Relaxed structures: La3NPBi

One point defect at a time was put into La3NPBi: P vacancy; La vacancy (5-fold site). The perfect cell has 24 atoms. Its lattice was held, and the atoms relaxed.

A neutral P vacancy in La3NPBi (P21/m), 24-atom cell, relaxed in r2SCAN:
23
Lattice="0 -8.7587 0 9.104 0 0.0145 -2.3394 4.3794 9.4281" pbc="T T T"
La 5.966 -7.655 0.236
La 5.966 -3.294 0.236
N 5.084 -5.474 0.962
N 5.087 -1.095 0.989
Bi 2.173 -3.298 2.584
Bi 2.173 1.109 2.584
La -0.197 -5.474 3.228
La 4.732 -5.474 3.2
La -0.194 -1.095 3.221
La 4.742 -1.095 3.211
P 6.867 -3.299 3.36
P 6.867 1.109 3.36
P -0.083 -1.095 6.087
La 2.065 -3.26 6.243
La 6.956 -3.231 6.203
La 6.956 1.041 6.203
La 2.065 1.07 6.243
Bi 4.644 -5.474 6.888
Bi 4.6 -1.095 6.899
N 1.62 -3.312 8.422
N 1.62 1.122 8.422
La 0.753 -1.095 9.206
La 0.777 3.285 9.267

A neutral P vacancy in La3NPBi (P21/m), 24-atom cell, relaxed in PBEsol:
23
Lattice="0 -8.6207 0 8.9579 0 -0.0313 -2.3491 4.3103 9.2587" pbc="T T T"
La 5.882 -7.53 0.221
La 5.882 -3.245 0.221
N 4.999 -5.388 0.927
N 5.005 -1.078 0.951
Bi 2.116 -3.246 2.496
Bi 2.116 1.091 2.496
La -0.242 -1.078 3.102
La -0.235 -5.388 3.153
La 4.626 -5.388 3.16
La 4.637 -1.078 3.167
P 6.723 -3.248 3.287
P 6.723 1.093 3.287
P -0.085 -1.078 5.929
La 2.017 -3.205 6.067
La 6.866 -3.186 6.096
La 2.017 1.05 6.067
La 6.866 1.03 6.096
Bi 4.544 -5.388 6.749
Bi 4.516 -1.078 6.783
N 1.53 -3.257 8.236
N 1.53 1.102 8.236
La 0.668 -1.078 9.001
La 0.696 3.233 9.059

A neutral La vacancy (5-fold site) in La3NPBi (P21/m), 24-atom cell, relaxed in r2SCAN:
23
Lattice="0 -8.7587 0 9.104 0 0.0145 -2.3394 4.3794 9.4281" pbc="T T T"
La 6.006 -7.686 0.262
La 6.006 -3.263 0.262
N 5.162 -5.474 0.987
N 5.067 -1.095 0.996
Bi 2.077 -7.486 2.549
Bi 2.077 -3.462 2.549
La 4.951 -5.474 3.198
La -0.262 -1.095 3.174
La 4.705 -1.095 3.225
P 6.753 -3.134 3.351
P 6.753 0.945 3.351
P -0.051 -1.095 6.047
La 1.976 -3.343 6.24
La 7.054 -3.314 6.16
La 7.054 1.124 6.16
La 1.976 1.153 6.24
P -0.103 -5.474 6.275
Bi 4.625 -5.474 6.915
Bi 4.618 -1.095 6.893
N 1.691 -3.279 8.458
N 1.691 1.089 8.458
La 0.835 -1.095 9.196
La 0.766 3.285 9.19

A neutral La vacancy (5-fold site) in La3NPBi (P21/m), 24-atom cell, relaxed in PBEsol:
23
Lattice="0 -8.6207 0 8.9579 0 -0.0313 -2.3491 4.3103 9.2587" pbc="T T T"
La 5.928 -7.567 0.249
La 5.928 -3.209 0.249
N 5.088 -5.388 0.952
N 4.984 -1.078 0.962
Bi 1.989 -7.286 2.468
Bi 1.989 -3.49 2.468
La -0.29 -1.078 3.064
La 4.851 -5.388 3.158
La 4.569 -1.078 3.168
P 6.611 -3.076 3.283
P 6.611 0.921 3.283
P -0.049 -1.078 5.893
P -0.111 -5.388 6.085
La 1.944 -3.295 6.065
La 6.932 -3.246 6.059
La 1.944 1.14 6.065
La 6.932 1.091 6.059
Bi 4.538 -5.388 6.797
Bi 4.507 -1.078 6.764
N 1.611 -3.237 8.276
N 1.611 1.082 8.276
La 0.766 -1.078 8.981
La 0.685 3.233 8.985
